Ag5InGe (P4/mmm)

Ag5InGe was derived from Au5InGe (P4/mmm) by replacing Au by Ag.

How was it computed?
Structure relaxed by r2SCAN in our DFT code. Relaxed separately: PBEsol (our DFT code).

Computing times, on virtual CPUs of a shared AMD EPYC server
Method | k-points | One run
r2SCAN (our DFT code) | 8×8×5 | 45 s on 1 CPU
r2SCAN (GPAW) | 8×8×5 | not given
PBEsol (our DFT code) | 8×8×5 | 31 s on 1 CPU
mBEEF (VASP) | 8×8×5 | not given
SCAN (VASP) | 8×8×5 | not given
HSE06 (our DFT code) | 7×7×4 | 61 s on 4 CPUs
One run is the wall time to compute the 7-atom cell from scratch, at fixed geometry with those k-points, plus any analysis of its bands, orbitals and charges, which differs between methods.

The resistivity is only the part that phonons cause in a perfect, ordered crystal, by the Boltzmann equation with harmonic phonons and no thermal expansion. In tests, half of 74 compounds measured 1.1 to 2 times r2SCAN's value, or 1.2 to 2.1 times PBEsol's, in part from their defects. A quarter measured more, carbides often several times as much, and a few about a third less than was computed. The mean over directions is the inverse of the mean conductivity, and is near a polycrystal's value.

Where are the atoms?
data_Ag5InGe
_symmetry_space_group_name_H-M 'P4/mmm'
_symmetry_Int_Tables_number 123
_cell_length_a 4.344
_cell_length_b 4.344
_cell_length_c 6.99
_cell_angle_alpha 90
_cell_angle_beta 90
_cell_angle_gamma 90
loop_
_atom_site_label
_atom_site_fract_x
_atom_site_fract_y
_atom_site_fract_z
Ge1 0 0 0.5
In1 0.5 0.5 0
Ag1 0 0 0
Ag2 0 0.5 0.2826

What is known of its stability?
At 0 K, PBEsol finds no imaginary vibration in a supercell of 126 atoms. In r2SCAN it is unstable against its elements.

What does the calculation predict?
Property | r2SCAN | PBEsol
Formation energy (eV/atom) | 0.080 | 0.044
Volume per atom (Å³) | 18.85 | 18.22
Resistivity from phonons at 300 K (mean over directions), in μΩ cm | n/a | 8.71
Bulk modulus (GPa) | n/a | 97

It has no band gap in r2SCAN. It has none in HSE06 either. The machine-learned potential SevenNet-0 has no result, as it relaxes the parent to another structure.